Relaxed structures: ScIn3

A uniaxial stress strained ScIn3 along [111]. Positive strain is tensile. The atoms and the rest of the lattice relaxed, so that the only stress is the imposed one.

ScIn3 (Pm-3m), -1.2% uniaxial strain along [111], relaxed in PBEsol (VASP):
{"group": "R-3m", "cell": {"a": 6.323, "c": 7.624}, "sites": [["In", "9e", 0, 0.5, 0], ["Sc", "3a", 0, 0, 0]]}

ScIn3 (Pm-3m), -2.4% uniaxial strain along [111], relaxed in PBEsol (VASP):
{"group": "R-3m", "cell": {"a": 6.346, "c": 7.531}, "sites": [["In", "9e", 0, 0.5, 0], ["Sc", "3a", 0, 0, 0]]}

ScIn3 (Pm-3m), -3.6% uniaxial strain along [111], relaxed in PBEsol (VASP):
{"group": "R-3m", "cell": {"a": 6.371, "c": 7.439}, "sites": [["In", "9e", 0, 0.5, 0], ["Sc", "3a", 0, 0, 0]]}

ScIn3 (Pm-3m), -3.6% uniaxial strain along [111], other dimensions held, relaxed in PBEsol (VASP):
{"group": "R-3m", "cell": {"a": 6.301, "c": 7.439}, "sites": [["In", "9e", 0, 0.5, 0], ["Sc", "3a", 0, 0, 0]]}
